Computed properties of AgSbSe3 (Cmcm)

AgSbSe3 was built from AgNbSe3 (Cmcm) by replacing Nb by Sb.

We optimised the atoms and lattice with plane-wave r2SCAN in our DFT code, keeping the symmetry. For comparison we relaxed it with PBEsol (our DFT code) and the machine-learned potential PET-OMat-S.

Computing times, on virtual CPUs of a shared AMD EPYC server
Method | k-points | One run
r2SCAN (our DFT code) | 9×9×4 | 67 s on 2 CPUs
PBEsol (our DFT code) | 9×9×4 | 80 s on 1 CPU
MVS (VASP) | 9×9×4 | not given
HSE06 (our DFT code) | 9×9×4 | 62 s on 16 CPUs
PET-OMat-S | n/a | under 1 s on 1 CPU
One run is the wall time to compute the 10-atom cell from scratch, at fixed geometry with those k-points, plus any analysis of its bands, orbitals and charges, which differs between methods.

The density of states is a broadened average over interpolated bands, and can be 20% or more from the value at the Fermi level itself.

The crystal is orthorhombic (Cmcm). Its primitive cell in fractional coordinates:
a, b, c = 4.033, 7.419, 8.758 Å; α, β, γ = 90°, 90°, 74.23°
Se 0.1085 0.7831 0.75
Se 0.8915 0.2169 0.25
Se 0.6226 0.7548 0.3861
Se 0.3774 0.2452 0.6139
Se 0.3774 0.2452 0.8861
Se 0.6226 0.7548 0.1139
Sb 0.7398 0.5203 0.75
Sb 0.2602 0.4797 0.25
Ag 0 0 0
Ag 0 0 0.5

Property | Method and value
Formation energy (eV/atom) | r2SCAN gives −0.071, PBEsol gives −0.061, PET-OMat-S gives −0.053
Volume per atom (Å³) | r2SCAN gives 25.22, PBEsol gives 23.78, PET-OMat-S gives 25.54
Bulk modulus (GPa) | PBEsol gives 58
Density of states at E_F (states/eV per atom) | r2SCAN gives 0.13, PBEsol gives 0.21
Shear modulus (GPa) | PBEsol gives 14
Debye temperature from elasticity (K) | PBEsol gives 172
Highest phonon at Γ (cm⁻¹) | r2SCAN gives 254, PET-OMat-S gives 225

It has no band gap in r2SCAN, and the states at the Fermi level are mainly Se p.

At 0 K, r2SCAN finds it unstable, with imaginary vibration at the zone centre (down to 54i cm⁻¹), though PBEsol finds no imaginary vibration at the zone centre.